Relaxed structures: Ga3AlN2P2

In Ga3AlN2P2, every Ga atom was replaced by B or In. Each began in the structure of Ga3AlN2P2, and the atoms and the lattice relaxed within its symmetry.

In3AlN2P2 (P3m1), unstable to distortion according to a learned potential, relaxed in PBEsol (VASP):
{"group": "P3m1", "cell": {"a": 3.73, "c": 12.381}, "sites": [["Al", "1a", 0, 0, 0.2435], ["In", "1a", 0, 0, 0.7482], ["In", "1c", "2/3", "1/3", 0.047], ["In", "1c", "2/3", "1/3", 0.4536], ["N", "1a", 0, 0, 0.0935], ["N", "1c", "2/3", "1/3", 0.2775], ["P", "1a", 0, 0, 0.5462], ["P", "1c", "2/3", "1/3", 0.8406]]}

In3AlN2P2 (P3m1), held on the lattice of Ga3AlN2P2, relaxed in PBEsol (VASP):
{"group": "P3m1", "cell": {"a": 3.49, "c": 11.512}, "sites": [["Al", "1a", 0, 0, 0.2474], ["In", "1a", 0, 0, 0.747], ["In", "1c", "2/3", "1/3", 0.0486], ["In", "1c", "2/3", "1/3", 0.4503], ["N", "1a", 0, 0, 0.0919], ["N", "1c", "2/3", "1/3", 0.2716], ["P", "1a", 0, 0, 0.548], ["P", "1c", "2/3", "1/3", 0.8451]]}
